Crystal record: Li4Cd4TiAg (P4/m)

This crystal was built from Au4Ag (I4/m) by replacing Au by Li, then making a 1 + 1 superlattice of Li and Cd (001) planes, then replacing 50% of the Ag by Ti in an ordered pattern.

Method
Structure relaxed by PBEsol in the program VASP. Relaxed separately: r2SCAN (GPAW).

Computing times, on virtual CPUs of a shared Intel Xeon server
Method | k-points | One run
PBEsol (VASP) | 8×5×5 | not given
r2SCAN (GPAW) | 8×5×5 | 9.5 min on 8 CPUs
PBEsol+DMFT (w2dynamics) | 8×6×6 | not given
One run is the wall time to compute the 10-atom cell from scratch, at fixed geometry with those k-points, plus any analysis of its bands, orbitals and charges, which differs between methods. DMFT's k-points and times are for primitive cells, which can have fewer atoms, and one run covers its bands and all the iterations of its loop.

The density of states is a broadened average over interpolated bands, and can be 20% or more from the value at the Fermi level itself.

Structure
The crystal is tetragonal, P4/m (No. 83), with a = 6.459 Å, c = 4.235 Å. Its sites are Ti 1a (0, 0, 0); Ag 1d (1/2, 1/2, 1/2); Cd 4j (0.196, 0.395, 0); Li 4k (0.303, 0.113, 1/2).

Properties
Method | Formation energy (eV/atom) | Volume per atom (Å³) | Density of states within 0.4 eV of E_F (states/eV per atom)
PBEsol | −0.050 | 17.67 | 0.57
r2SCAN | −0.040 | 18.16 | 0.48

It has no band gap in PBEsol, and the states at the Fermi level are mainly Ti d. GAM in the program VASP has no result, as it relaxes the crystal to another structure. The machine-learned potential SevenNet-0 has no result, as it relaxes the crystal to another structure. Dynamical mean-field theory (PBEsol+DMFT in w2dynamics; U = 3.7 eV and J = 0.57 eV on Ti d) describes the paramagnet at 600 K. Such results depend on U and J. The paramagnet is a metal whose quasiparticles are damped, so its mass enhancement is rough. It has a mass enhancement of 1.9 and unscreened d moments of up to 1.4 μB.